Computed properties of Pd10Au2In3Bi (Pmmm)

This crystal was modelled from Pd5AuIn2 (I4/mmm) by replacing 25% of the In by Bi in an ordered pattern.

VASP relaxed the cell in r2SCAN, with PBE PAW potentials (Pd, In_d, Au, Bi_d), a 450 eV cutoff, Gaussian smearing of 0.1 eV. A copy was also relaxed with PBEsol (VASP) and the machine-learned potential PET-OMAD-S.

Computing times, on virtual CPUs of a shared Intel Xeon server
Method | k-points | One run
r2SCAN (VASP) | 5×5×4 | 2.9 min on 8 CPUs
PBEsol (VASP) | 5×5×4 | 4.7 min on 2 CPUs
MGGAC (VASP) | 5×5×4 | 3.7 min on 4 CPUs
PET-OMAD-S | n/a | under 1 s on 1 CPU
One run is the wall time to compute the 16-atom cell from scratch, at fixed geometry with those k-points, plus any analysis of its bands, orbitals and charges, which differs between methods.

The density of states is a broadened average over interpolated bands, and can be 20% or more from the value at the Fermi level itself.

data_Pd10Au2In3Bi
_symmetry_space_group_name_H-M 'Pmmm'
_symmetry_Int_Tables_number 47
_cell_length_a 5.786
_cell_length_b 5.837
_cell_length_c 7.904
_cell_angle_alpha 90
_cell_angle_beta 90
_cell_angle_gamma 90
loop_
_atom_site_label
_atom_site_fract_x
_atom_site_fract_y
_atom_site_fract_z
Pd1 0 0 0
Pd2 0.5 0.5 0.5
Pd3 0.2477 0.2528 0.253
Bi1 0.5 0 0
In1 0 0.5 0.5
In2 0 0.5 0
In3 0.5 0 0.5
Au1 0 0 0.5
Au2 0.5 0.5 0

Property | r2SCAN | PBEsol | PET-OMAD-S
Formation energy (eV/atom) | −0.412 | −0.402 | −0.402
Volume per atom (Å³) | 16.68 | 16.24 | 16.21
Bulk modulus (GPa) | n/a | n/a | 154
Density of states within 0.4 eV of E_F (states/eV per atom) | 0.31 | 0.34 | n/a

It has no band gap in r2SCAN, and the states at the Fermi level are mainly Pd d.

At 0 K, PET-OMAD-S finds no imaginary vibration in a supercell of 64 atoms. Its r2SCAN energy of mixing from Pd5AuIn2 and Pd5AuBi2 in the I4/mmm structure is −23 meV/atom.